Computed properties of Ta3Nb5 (R32)

Ta3Nb5 was modelled from W (Pm-3n) by replacing 37.5% of the W by Ta in an ordered pattern, then replacing W by Nb.

r2SCAN: meta-GGA DFT (VASP), gave the structure
PBEsol: plane-wave DFT (VASP), relaxed for itself
MACE-MPA-0: machine-learned potential, relaxed for itself
LAK: meta-GGA DFT (VASP), at the r2SCAN geometry

Computing times, on virtual CPUs of a shared Intel Xeon server
Method | k-points | One run
r2SCAN (VASP) | 8×8×8 | 4.5 min on 2 CPUs
PBEsol (VASP) | 8×8×8 | 1.9 min on 2 CPUs
LAK (VASP) | 8×8×8 | 5.9 min on 4 CPUs
MACE-MPA-0 | n/a | under 1 s on 1 CPU
One run is the wall time to compute the 8-atom cell from scratch, at fixed geometry with those k-points, plus any analysis of its bands, orbitals and charges, which differs between methods.

Optical values are for the mean permittivity over polarisations, from direct transitions, broadened by 0.1 eV or more, and lack excitons, local fields and phonons. They have a k-mesh of their own (12×12×12), which can leave them a few per cent off. Free electrons have Gaussian fillings of 0.2 eV here, and an assumed damping of 0.1 eV. In tests on known metals, the reflectance of orange or red light was typically 5 points off, but up to 30 in coloured ones such as copper and gold. In tests on known crystals, the index and extinction at 193 nm were typically 0.1 off, and at times 0.6. The density of states is a broadened average over interpolated bands, and can be 20% or more from the value at the Fermi level itself.

The crystal is trigonal (R32). Its primitive cell in extended XYZ format, in Å:
8
Lattice="5.2945 0.0472 0.0472 0.0472 5.2945 -0.0472 0.0472 -0.0472 5.2945" pbc="T T T"
Nb 5.218 0.124 0.124
Nb 2.771 2.57 2.57
Nb 4.042 5.246 2.696
Nb 2.645 1.3 5.246
Nb 0.096 2.696 1.3
Ta 1.394 5.225 2.67
Ta 2.672 3.947 5.225
Ta 0.117 2.67 3.947

Property | Method and value
Formation energy (eV/atom) | r2SCAN gives 0.086, PBEsol gives 0.105, MACE-MPA-0 gives 0.054
Volume per atom (Å³) | r2SCAN gives 18.55, PBEsol gives 18.00, MACE-MPA-0 gives 18.73
Reflectance at 589 nm (%) | r2SCAN gives 64.0, PBEsol gives 64.9
Refractive index at 589 nm | r2SCAN gives 3.38, PBEsol gives 3.19
Extinction coefficient at 193 nm | r2SCAN gives 2.99, PBEsol gives 3.05
Bulk modulus (GPa) | MACE-MPA-0 gives 184
Density of states at E_F (states/eV per atom) | r2SCAN gives 1.12, PBEsol gives 1.40, LAK gives 0.93

It has no band gap in r2SCAN, and the states at the Fermi level are mainly Nb d and Ta d.

At 0 K, MACE-MPA-0 finds no imaginary vibration in a supercell of 64 atoms. In r2SCAN it is unstable against its elements.